Relaxed structures: Bi2Sb2SeTe5

One point defect at a time was put into a sheet of Bi2Sb2SeTe5: Bi vacancy (next to 1 Se and 5 Te); Se-on-Bi antisite (next to 1 Se and 5 Te); Te-on-Bi antisite (next to 1 Se and 5 Te). The perfect cell has 20 atoms. Its lattice was held, and the atoms relaxed.

A sheet of Bi2Sb2SeTe5, relaxed in PBEsol:
20
Lattice="7.3576 4.2469 0 -7.3576 4.2469 0 0 0 20.4459" pbc="T T F"
Te -4.896 4.247 6.512
Te 2.462 4.247 6.512
Te -1.245 2.123 6.645
Te -1.245 6.37 6.645
Sb 1.274 2.123 8.228
Sb 1.274 6.37 8.228
Sb -2.514 4.247 8.312
Sb 4.843 4.247 8.312
Se -3.678 2.123 10.111
Se 3.679 2.123 10.111
Te -0.002 4.247 10.124
Te 7.355 4.247 10.124
Bi -4.835 4.247 12.023
Bi 2.522 4.247 12.023
Bi -1.281 2.123 12.136
Bi -1.281 6.37 12.136
Te 1.253 2.123 13.773
Te 1.253 6.37 13.773
Te -2.469 4.247 13.933
Te 4.889 4.247 13.933

A neutral Bi vacancy (next to 1 Se and 5 Te) in a sheet of Bi2Sb2SeTe5, 20-atom cell, relaxed in PBEsol:
19
Lattice="7.3576 4.2469 0 -7.3576 4.2469 0 0 0 20.4459" pbc="T T F"
Te -1.425 2.123 6.646
Te 2.242 4.197 6.618
Te -5.116 4.297 6.618
Te -1.382 6.37 6.643
Sb 1.142 6.37 8.215
Sb -2.646 4.224 8.301
Sb 4.711 4.269 8.301
Sb 1.057 2.123 8.483
Se 3.422 2.123 9.975
Se 3.567 6.37 10.062
Te 7.174 4.184 10.263
Te -0.184 4.31 10.263
Bi -1.353 2.123 12.037
Bi 2.576 4.185 12.034
Bi -4.781 4.309 12.034
Te 5.054 3.524 13.559
Te -2.303 4.97 13.559
Te 1.126 2.123 13.765
Te 3.11 6.37 14.067

A neutral Se-on-Bi antisite (next to 1 Se and 5 Te) in a sheet of Bi2Sb2SeTe5, 20-atom cell, relaxed in PBEsol:
20
Lattice="7.3576 4.2469 0 -7.3576 4.2469 0 0 0 20.4459" pbc="T T F"
Te 2.368 4.195 6.53
Te -4.99 4.299 6.53
Te -1.277 2.123 6.599
Te -1.262 6.37 6.569
Sb 1.252 6.37 8.142
Sb -2.557 4.241 8.202
Sb 4.8 4.252 8.202
Sb 1.16 2.123 8.42
Se 3.614 2.123 9.961
Se 3.648 6.37 9.995
Te -0.111 4.37 10.193
Te -0.111 8.37 10.193
Bi 2.532 4.194 11.826
Bi -4.826 4.299 11.826
Bi -1.274 2.123 11.97
Se -1.087 6.37 13.128
Te 1.226 2.123 13.642
Te 4.828 4.196 13.897
Te -2.53 4.298 13.897
Te 1.955 6.37 13.872

A neutral Te-on-Bi antisite (next to 1 Se and 5 Te) in a sheet of Bi2Sb2SeTe5, 20-atom cell, spin-polarized, relaxed in PBEsol:
20
Lattice="7.3576 4.2469 0 -7.3576 4.2469 0 0 0 20.4459" pbc="T T F"
Te 2.4 4.199 6.532
Te -4.958 4.295 6.532
Te -1.27 2.123 6.63
Te -1.245 6.37 6.596
Sb -2.549 4.244 8.228
Sb 4.808 4.25 8.228
Sb 1.268 6.37 8.156
Sb 1.203 2.123 8.396
Se 3.637 2.123 10.021
Se 3.668 6.37 10.032
Te -0.076 4.352 10.191
Te -0.076 8.389 10.191
Bi 2.535 4.201 11.86
Bi -4.822 4.293 11.86
Bi -1.265 2.123 11.992
Te -1.147 6.37 12.755
Te 1.238 2.123 13.673
Te 1.778 6.37 13.847
Te -2.564 4.187 13.937
Te 4.794 4.307 13.937
